Crystal record: VAu5 (P4/mmm)

VAu5 was modelled from MnPt5 (P4/mmm) by replacing Mn by V, then replacing Pt by Au.

Structure relaxed by r2SCAN in our DFT code. Relaxed separately: the hybrid HSE06 (our DFT code), PBEsol (our DFT code) and the machine-learned potential MACE-MPA-0.

Computing times, on virtual CPUs of a shared AMD EPYC server
Method | k-points | One run
r2SCAN (our DFT code) | 13×13×3 | 47 s on 1 CPU
r2SCAN (VASP) | 13×13×3 | not given
PBEsol (our DFT code) | 13×13×3 | 34 s on 1 CPU
r2SCAN+rVV10 (VASP) | 13×13×3 | not given
TM (VASP) | 13×13×3 | not given
HSE06 (our DFT code) | 11×11×3 | 44 s on 6 CPUs
MACE-MPA-0 | n/a | under 1 s on 1 CPU
One run is the wall time to compute the 6-atom cell from scratch, at fixed geometry with those k-points, plus any analysis of its bands, orbitals and charges, which differs between methods.

The properties listed below are for a state without spin. A further run found that under PBEsol a magnetic state lies lower, so the missing moment comes from the set-up and isn't that functional's prediction. Bulk VAu5 was computed without spin, since parallel spins gain little or nothing in it. At its relaxed geometry under PBEsol, an antiparallel start keeps its moments and ends about 25 meV per magnetic atom lower, so the moment, gap and stability given are not the ground state's. HSE06 tends to make a metal's bands too wide and its moments too large, so a GGA is often nearer to measurement. The density of states is a broadened average over interpolated bands, and can be 20% or more from the value at the Fermi level itself.

Property | r2SCAN | HSE06 | PBEsol | MACE-MPA-0
Formation energy (eV/atom) | −0.003 | 0.034 | −0.015 | 0.004
Volume per atom (Å³) | 16.80 | 16.78 | 16.32 | 17.32
Bulk modulus (GPa) | n/a | 156 | 180 | 132
Density of states at E_F (states/eV per atom) | 0.62 | 0.47 | 0.64 | n/a
Shear modulus (GPa) | n/a | n/a | 35 | 28
Debye temperature from elasticity (K) | n/a | n/a | 187 | 169
Highest phonon at Γ (cm⁻¹) | 244 | 239 | 247 | 203

It has no band gap in r2SCAN. It has none in HSE06 either.

At 0 K, r2SCAN finds no imaginary vibration at the zone centre.

{"space_group": "P4/mmm (No. 123)", "abc_angstrom": [2.856, 2.856, 12.358], "angles": [90, 90, 90], "sites": [["V", "1a", 0, 0, 0], ["Au", "1d", 0.5, 0.5, 0.5], ["Au", "2g", 0, 0, 0.3268], ["Au", "2h", 0.5, 0.5, 0.1499]]}